Relaxed structures: Mg4SSe3

Biaxial strain was applied to Mg4SSe3 in the (001) plane. Positive strain is tensile. The atoms and the rest of the lattice relaxed, so that the only stress is the imposed one.

Mg4SSe3 (Amm2), relaxed in HSE06 (VASP):
{"group": "Amm2", "cell": {"a": 4.151, "b": 8.307, "c": 11.739}, "sites": [["Mg", "2b", 0.5, 0, 0.0068], ["Mg", "2b", 0.5, 0, 0.4996], ["Mg", "4d", 0, 0.2425, 0.2467], ["S", "2a", 0, 0, 0.1245], ["Se", "2a", 0, 0, 0.6259], ["Se", "4e", 0.5, 0.2486, 0.8749]]}

Mg4SSe3 (Amm2), +1.2% biaxial strain in the (001) plane, relaxed in HSE06 (VASP):
{"group": "Amm2", "cell": {"a": 4.201, "b": 8.407, "c": 11.54}, "sites": [["Mg", "2b", 0.5, 0, 0.0065], ["Mg", "2b", 0.5, 0, 0.5], ["Mg", "4d", 0, 0.2423, 0.2466], ["S", "2a", 0, 0, 0.1242], ["Se", "2a", 0, 0, 0.6262], ["Se", "4e", 0.5, 0.249, 0.8749]]}

Mg4SSe3 (Amm2), +1.2% biaxial strain in the (001) plane, relaxed in PBEsol (VASP):
{"group": "Amm2", "cell": {"a": 4.195, "b": 8.395, "c": 11.514}, "sites": [["Mg", "2b", 0.5, 0, 0.0068], ["Mg", "2b", 0.5, 0, 0.5], ["Mg", "4d", 0, 0.2419, 0.2465], ["S", "2a", 0, 0, 0.1239], ["Se", "2a", 0, 0, 0.6264], ["Se", "4e", 0.5, 0.2488, 0.8749]]}

Mg4SSe3 (Amm2), +1.2% biaxial strain in the (001) plane, relaxed in r2SCAN (VASP):
{"group": "Amm2", "cell": {"a": 4.197, "b": 8.399, "c": 11.53}, "sites": [["Mg", "2b", 0.5, 0, 0.0063], ["Mg", "2b", 0.5, 0, 0.5002], ["Mg", "4d", 0, 0.2422, 0.2466], ["S", "2a", 0, 0, 0.124], ["Se", "2a", 0, 0, 0.6264], ["Se", "4e", 0.5, 0.2492, 0.8749]]}

Mg4SSe3 (Amm2), +2.4% biaxial strain in the (001) plane, relaxed in HSE06 (VASP):
{"group": "Amm2", "cell": {"a": 4.251, "b": 8.507, "c": 11.332}, "sites": [["Mg", "2b", 0.5, 0, 0.0063], ["Mg", "2b", 0.5, 0, 0.5004], ["Mg", "4d", 0, 0.242, 0.2465], ["S", "2a", 0, 0, 0.1239], ["Se", "2a", 0, 0, 0.6266], ["Se", "4e", 0.5, 0.2494, 0.8749]]}

Mg4SSe3 (Amm2), +2.4% biaxial strain in the (001) plane, relaxed in PBEsol (VASP):
{"group": "Amm2", "cell": {"a": 4.245, "b": 8.495, "c": 11.292}, "sites": [["Mg", "2b", 0.5, 0, 0.0066], ["Mg", "2b", 0.5, 0, 0.5004], ["Mg", "4d", 0, 0.2417, 0.2464], ["S", "2a", 0, 0, 0.1236], ["Se", "2a", 0, 0, 0.6268], ["Se", "4e", 0.5, 0.2492, 0.8749]]}

Mg4SSe3 (Amm2), +2.4% biaxial strain in the (001) plane, relaxed in r2SCAN (VASP):
{"group": "Amm2", "cell": {"a": 4.247, "b": 8.499, "c": 11.32}, "sites": [["Mg", "2b", 0.5, 0, 0.0062], ["Mg", "2b", 0.5, 0, 0.5006], ["Mg", "4d", 0, 0.242, 0.2465], ["S", "2a", 0, 0, 0.1237], ["Se", "2a", 0, 0, 0.6267], ["Se", "4e", 0.5, 0.2496, 0.8749]]}

Mg4SSe3 (Amm2), +3.6% biaxial strain in the (001) plane, relaxed in HSE06 (VASP):
{"group": "Amm2", "cell": {"a": 4.301, "b": 8.606, "c": 11.112}, "sites": [["Mg", "2b", 0.5, 0, 0.0061], ["Mg", "2b", 0.5, 0, 0.5009], ["Mg", "4d", 0, 0.2418, 0.2463], ["S", "2a", 0, 0, 0.1235], ["Se", "2a", 0, 0, 0.6269], ["Se", "4e", 0.5, 0.2498, 0.8749]]}

Mg4SSe3 (Amm2), +3.6% biaxial strain in the (001) plane, relaxed in PBEsol (VASP):
{"group": "Amm2", "cell": {"a": 4.294, "b": 8.594, "c": 11.056}, "sites": [["Mg", "2b", 0.5, 0, 0.0063], ["Mg", "2b", 0.5, 0, 0.501], ["Mg", "4d", 0, 0.2413, 0.2462], ["S", "2a", 0, 0, 0.1231], ["Se", "2a", 0, 0, 0.6274], ["Se", "4e", 0.5, 0.2496, 0.8749]]}

Mg4SSe3 (Amm2), +3.6% biaxial strain in the (001) plane, relaxed in r2SCAN (VASP):
{"group": "Amm2", "cell": {"a": 4.297, "b": 8.599, "c": 11.099}, "sites": [["Mg", "2b", 0.5, 0, 0.0061], ["Mg", "2b", 0.5, 0, 0.501], ["Mg", "4d", 0, 0.2418, 0.2463], ["S", "2a", 0, 0, 0.1235], ["Se", "2a", 0, 0, 0.6269], ["Se", "4e", 0.5, 0.2498, 0.8749]]}

Mg4SSe3 (Amm2), +3.6% biaxial strain in the (001) plane, other dimensions held, relaxed in HSE06 (VASP):
{"group": "Amm2", "cell": {"a": 4.301, "b": 8.606, "c": 11.739}, "sites": [["Mg", "2b", 0.5, 0, 0.0063], ["Mg", "2b", 0.5, 0, 0.5], ["Mg", "4d", 0, 0.2425, 0.2467], ["S", "2a", 0, 0, 0.1245], ["Se", "2a", 0, 0, 0.6259], ["Se", "4e", 0.5, 0.2496, 0.8749]]}

Mg4SSe3 (Amm2), +3.6% biaxial strain in the (001) plane, other dimensions held, relaxed in PBEsol (VASP):
{"group": "Amm2", "cell": {"a": 4.294, "b": 8.594, "c": 11.723}, "sites": [["Mg", "2b", 0.5, 0, 0.0066], ["Mg", "2b", 0.5, 0, 0.5], ["Mg", "4d", 0, 0.2422, 0.2466], ["S", "2a", 0, 0, 0.1244], ["Se", "2a", 0, 0, 0.6261], ["Se", "4e", 0.5, 0.2493, 0.8749]]}

Mg4SSe3 (Amm2), +3.6% biaxial strain in the (001) plane, other dimensions held, relaxed in r2SCAN (VASP):
{"group": "Amm2", "cell": {"a": 4.297, "b": 8.599, "c": 11.729}, "sites": [["Mg", "2b", 0.5, 0, 0.0061], ["Mg", "2b", 0.5, 0, 0.5002], ["Mg", "4d", 0, 0.2425, 0.2467], ["S", "2a", 0, 0, 0.1244], ["Se", "2a", 0, 0, 0.626], ["Se", "4e", 0.5, 0.2497, 0.8749]]}
